Computed properties of Hg5S3Se2 (C2)

The starting structure is that of HgS (F-43m), with 2/5 of the S replaced by Se in one ordered arrangement.

We optimised the atoms and lattice with plane-wave r2SCAN in our DFT code, keeping the symmetry. For comparison we relaxed it with PBEsol (our DFT code) and the machine-learned potential PET-OMAD-S+D3(BJ).

Computing times, on virtual CPUs of a shared AMD EPYC server
Method | k-points | One run
r2SCAN (our DFT code) | 5×5×4 | 2.5 min on 2 CPUs
r2SCAN (VASP) | 5×5×4 | not given
PBEsol (our DFT code) | 5×5×4 | 91 s on 1 CPU
mBJ (VASP) | 5×5×4 | not given
HSE06 (VASP) | 2×2×2 | not given
PET-OMAD-S+D3(BJ) | n/a | under 1 s on 1 CPU
One run is the wall time to compute the 10-atom cell from scratch, at fixed geometry with those k-points, plus any analysis of its bands, orbitals and charges, which differs between methods. Semilocal runs correct the energies, forces and stresses of HSE06 (VASP) for a coarse k-mesh, and a single run's time leaves them out.

The formation energy's elemental references include the S8 molecule.

data_Hg5S3Se2
_symmetry_space_group_name_H-M 'C2'
_symmetry_Int_Tables_number 5
_cell_length_a 13.469
_cell_length_b 6.033
_cell_length_c 9.523
_cell_angle_alpha 90
_cell_angle_beta 134.95
_cell_angle_gamma 90
loop_
_atom_site_label
_atom_site_fract_x
_atom_site_fract_y
_atom_site_fract_z
S1 0 0.1478 0.5
S2 0.1033 0.6501 0.3056
Se1 0.1998 0.1509 0.1027
Hg1 0.1958 0.3891 0.5919
Hg2 0.4074 0.399 0.2078
Hg3 0 0.424 0

At 0 K, PBEsol finds no imaginary vibration at the zone centre.

Property | r2SCAN | PBEsol | PET-OMAD-S+D3(BJ)
Formation energy (eV/atom) | −0.237 | −0.202 | −0.191
Bulk modulus (GPa) | n/a | 56 | 59
Shear modulus (GPa) | n/a | 15 | 12

A sample of this composition has been made, with a cell that fits F-43m (Voronin et al., 2001).